Relaxed structures: Si5C4Ge

In Si5C4Ge, every Si atom was replaced by Sn or Pb. Each began in the structure of Si5C4Ge, and the atoms and the lattice relaxed within its symmetry.

Si5C4Ge (P3m1), unstable to distortion according to a learned potential, relaxed in rVV10 (VASP):
{"group": "P3m1", "cell": {"a": 3.08, "c": 16.148}, "sites": [["C", "1a", 0, 0, 0.9728], ["C", "1b", "1/3", "2/3", 0.1301], ["C", "1b", "1/3", "2/3", 0.8146], ["C", "1c", "2/3", "1/3", 0.2876], ["Ge", "1a", 0, 0, 0.4842], ["Si", "1a", 0, 0, 0.3276], ["Si", "1a", 0, 0, 0.8545], ["Si", "1b", "1/3", "2/3", 0.0125], ["Si", "1b", "1/3", "2/3", 0.6963], ["Si", "1c", "2/3", "1/3", 0.1699]]}
